Relaxed structures: W4Ag

In W4Ag, every Ag atom was replaced by Nb or Mo. Each began in the structure of W4Ag, and the atoms and the lattice relaxed within its symmetry.

W4Ag (I4/mmm), relaxed in PBE (VASP):
{"group": "I4/mmm", "cell": {"a": 3.256, "c": 15.61}, "sites": [["Ag", "2a", 0, 0, 0], ["W", "4e", 0, 0, 0.1967], ["W", "4e", 0, 0, 0.3924]]}

W4Mo (I4/mmm), relaxed in PBE (VASP):
{"group": "I4/mmm", "cell": {"a": 3.181, "c": 15.902}, "sites": [["Mo", "2a", 0, 0, 0], ["W", "4e", 0, 0, 0.1998], ["W", "4e", 0, 0, 0.4004]]}
